Trigonal Co2NiO3 from first principles

Co2NiO3 was modelled from Mg2NiO3 (P-3m1) by replacing Mg by Co.

We optimised the atoms and lattice with plane-wave PBEsol in VASP, keeping the symmetry. We then ran the hybrid HSE06 (VASP) on the result. For comparison we relaxed it with the machine-learned potential SevenNet-l3i5.

Computing times, on virtual CPUs of a shared Intel Xeon server
Method | k-points | One run
PBEsol (VASP) | 14×14×5 | not given
r2SCAN (Quantum ESPRESSO) | 14×14×5 | 25 min on 16 CPUs
HSE06 (VASP) | 8×8×3 | not given
SevenNet-l3i5 | n/a | under 1 s on 1 CPU
PBEsol+DMFT (w2dynamics) | 20×20×6 | not given
One run is the wall time to compute the 6-atom cell from scratch, at fixed geometry with those k-points, plus any analysis of its bands, orbitals and charges, which differs between methods. DMFT's k-points and times are for primitive cells, which can have fewer atoms, and one run covers its bands and all the iterations of its loop.

PBEsol often misses the gap of magnetic compounds like this one. Bulk Co2NiO3 was computed with parallel spins. At its relaxed geometry under PBEsol, the lower of two antiparallel starts ends about 70 meV per magnetic atom lower, so the moment, gap and stability given are not the ground state's.

The crystal is trigonal (P-3m1). Its primitive cell in JSON:
{"lattice_angstrom": [[2.8151, 0.0, 0.0], [-1.4076, 2.438, 0.0], [0.0, 0.0, 7.6405]], "species": ["O", "O", "O", "Co", "Co", "Ni"], "fractional": [[0.0, 0.0, 0.5], [0.3333, 0.6667, 0.8373], [0.6667, 0.3333, 0.1627], [0.3333, 0.6667, 0.331], [0.6667, 0.3333, 0.669], [0.0, 0.0, 0.0]]}

At 0 K, SevenNet-l3i5 finds no imaginary vibration in a supercell of 24 atoms.

Property | Method and value
Formation energy (eV/atom) | PBEsol gives −0.556
Spin moment per atom (μB) | PBEsol gives 0.96, HSE06 gives 1.33
Volume per atom (Å³) | PBEsol gives 8.74, SevenNet-l3i5 gives 9.69
Bulk modulus (GPa) | SevenNet-l3i5 gives 138

It has no band gap in PBEsol, and the states at the Fermi level are mainly Co d and Ni d. In GPAW, PBEsol gives a formation energy of −0.496 eV/atom and a spin moment per atom of 1.09 μB. RPA@r2SCAN in the program VASP has no result, as its orbitals don't keep the cell's spin state. Dynamical mean-field theory (PBEsol+DMFT in w2dynamics; U = 8.1 eV and J = 0.88 eV on Co d; U = 8.9 eV and J = 0.93 eV on Ni d; a static U of 8 eV on O p) describes the paramagnet at 600 K. Such results depend on U and J, and a gap is typically 0.6 eV off. The paramagnet is an insulator, whose states are 76% Co and Ni d just below the gap and 95% just above. It has a gap of about 4.2 eV and unscreened d moments of up to 2.9 μB.